Computed properties of BaCu2Te2 (P-3m1)

BaCu2Te2 was derived from SrCu2Te2 (P-3m1) by replacing Sr by Ba.

How was it computed?
HSE06: hybrid DFT (VASP), gave the structure
r2SCAN: meta-GGA DFT (VASP), relaxed for itself
SevenNet-l3i5: machine-learned potential, relaxed for itself

Computing times, on virtual CPUs of a shared Intel Xeon server
Method | k-points | One run
HSE06 (VASP) | 4×4×2 | not given
r2SCAN (VASP) | 7×7×4 | not given
MS2 (GPAW) | 7×7×4 | 1.7 min on 2 CPUs
DD-r2SCANH (VASP) | 4×4×2 | not given
SevenNet-l3i5 | n/a | under 1 s on 1 CPU
One run is the wall time to compute the 5-atom cell from scratch, at fixed geometry with those k-points, plus any analysis of its bands, orbitals and charges, which differs between methods. One run of DD-r2SCANH (VASP) leaves out the run for its permittivity. Semilocal runs correct the energies, forces and stresses of HSE06 (VASP) for a coarse k-mesh, and a single run's time leaves them out.

Spin-orbit coupling is left out of the properties listed below, though the crystal holds Te. The HSE06 k-mesh is coarse, which can put its gap about 0.05 eV off.

What does the calculation predict?
Band gap (eV): HSE06 gives 1.51, r2SCAN gives 0.84
Formation energy (eV/atom): HSE06 gives −0.891, r2SCAN gives −0.794, SevenNet-l3i5 gives −0.695
Volume per atom (Å³): HSE06 gives 27.64, r2SCAN gives 27.27, SevenNet-l3i5 gives 28.08
Harmonic-mean electron mass (m_e): r2SCAN gives 0.422
Harmonic-mean hole mass (m_e): r2SCAN gives 0.25

In HSE06 the gap is indirect; the valence edge is mainly Te p and Cu d. BEEF-vdW in the program VASP disagrees on the harmonic-mean electron mass, giving 0.179 m_e. LDA in the program GPAW disagrees on the band gap, giving 0.33 eV.

What has been measured?
A sample of this composition has been made, with a cell that fits Pnma (Wang et al., 2001).

What is known of its stability?
At 0 K, HSE06 finds no imaginary vibration at the zone centre, though PBEsol in the program VASP finds it unstable against strain.

Where are the atoms?
The crystal is trigonal (P-3m1). Its primitive cell in fractional coordinates:
a, b, c = 4.532, 4.532, 7.769 Å; α, β, γ = 90°, 90°, 120°
Cu 0.3333 0.6667 0.3611
Cu 0.6667 0.3333 0.6389
Ba 0 0 0
Te 0.3333 0.6667 0.7146
Te 0.6667 0.3333 0.2854